Crystal record: In3Al2N4As (Imm2)

In3Al2N4As was built from In3Al2N4P (Imm2; itself made from InN by substitution) by replacing P by As.

Method
We optimised the atoms and lattice with plane-wave r2SCAN in our DFT code, keeping the symmetry. For comparison we relaxed it with the hybrid HSE06 (our DFT code) and PBEsol (our DFT code).

Computing times, on virtual CPUs of a shared AMD EPYC server
Method | k-points | One run
r2SCAN (our DFT code) | 9×9×9 | 3.1 min on 1 CPU
PBEsol (our DFT code) | 9×9×9 | 2 min on 1 CPU
mBEEF (VASP) | 9×9×9 | not given
HSE06 (our DFT code) | 9×9×9 | 96 s on 16 CPUs
One run is the wall time to compute the 10-atom cell from scratch, at fixed geometry with those k-points, plus any analysis of its bands, orbitals and charges, which differs between methods.

The hardness isn't simulated, but is estimated as 0.151 times the shear modulus, by Teter's empirical rule. In tests on known covalent crystals, that was typically within 20% of the measured hardness, and at times 50% off. It leaves out the hardening of real samples by alloying, dopants and other defects. HSE06 tends to make a metal's bands too wide and its moments too large, so a GGA is often nearer to measurement.

Properties
Property | Method and value
Formation energy (eV/atom) | r2SCAN gives −0.433, HSE06 gives −0.298, PBEsol gives −0.325
Volume per atom (Å³) | r2SCAN gives 15.39, HSE06 gives 15.31, PBEsol gives 15.32
Bulk modulus (GPa) | r2SCAN gives 133, PBEsol gives 128
Vickers hardness estimate (GPa) | r2SCAN gives 8.1, PBEsol gives 7.3

It has no band gap in r2SCAN. It has none in HSE06 either.

Stability
At 0 K, PBEsol finds no imaginary vibration at the zone centre, though the machine-learned potential MACE-MPA-0 finds a vibration that is very soft or unstable.

Structure
The crystal is orthorhombic (Imm2). Its primitive cell in extended XYZ format, in Å:
10
Lattice="0 -3.4241 0 -3.5781 0 0 1.789 -1.7121 -12.5647" pbc="T T T"
N -1.789 -3.424 -3.35
N 0 -1.712 -5.916
N 0 -1.712 -11.555
N 0 -1.712 -1.581
Al -1.789 -1.712 -2.453
Al 0 -3.424 -10.616
As -1.789 -3.424 -9.058
In 0 -3.424 -0.274
In 0 -3.424 -4.602
In -1.789 -1.712 -7.137